Y4Mg6Si3Ge (P1)

This crystal was derived from Y2Al3Si2 (C2/m) by replacing Al by Mg, then replacing 25% of the Si by Ge in an ordered pattern.

How was it computed?
r2SCAN: meta-GGA DFT (our DFT code), gave the structure
HSE06: hybrid DFT (our DFT code), at the r2SCAN geometry
PBEsol: plane-wave DFT (our DFT code), relaxed for itself
SevenNet-l3i5: machine-learned potential, relaxed for itself

Computing times, on virtual CPUs of a shared AMD EPYC server
Method | k-points | One run
r2SCAN (our DFT code) | 7×5×5 | 3.6 min on 2 CPUs
r2SCAN (VASP) | 7×5×5 | not given
PBEsol (our DFT code) | 7×5×5 | 3.5 min on 1 CPU
HSE06 (our DFT code) | 7×5×5 | 2.8 min on 8 CPUs
SevenNet-l3i5 | n/a | under 1 s on 1 CPU
One run is the wall time to compute the 14-atom cell from scratch, at fixed geometry with those k-points, plus any analysis of its bands, orbitals and charges, which differs between methods.

HSE06 tends to make a metal's bands too wide and its moments too large, so a GGA is often nearer to measurement. The density of states is a broadened average over interpolated bands, and can be 20% or more from the value at the Fermi level itself.

Where are the atoms?
The crystal is triclinic (P1). Its primitive cell in extended XYZ format, in Å:
14
Lattice="-2.1199 -0.8741 5.1963 4.2418 7.0211 0.1978 -4.24 7.02 0.1967" pbc="T T T"
Mg -2.114 13.165 5.584
Mg -2.123 6.157 5.389
Mg -4.234 7.47 3.525
Mg -0.003 7.464 3.523
Mg 2.141 5.716 2.074
Mg -2.14 5.712 2.072
Ge 0.001 4.335 1.021
Si 0.002 11.332 1.19
Si -2.12 8.854 4.598
Si -2.12 1.81 4.377
Y 0.004 3.85 4.007
Y -4.243 3.845 3.992
Y -2.111 9.304 1.59
Y 2.114 9.301 1.587

What does the calculation predict?
Method | Formation energy (eV/atom) | Volume per atom (Å³) | Density of states within 0.4 eV of E_F (states/eV per atom)
r2SCAN | −0.508 | 22.21 | 0.45
HSE06 | n/a | n/a | 0.40
PBEsol | −0.500 | 21.66 | 0.49
SevenNet-l3i5 | −0.455 | 22.24 | n/a

It has no band gap in r2SCAN, and the states at the Fermi level are mainly Y d. It has none in HSE06 either.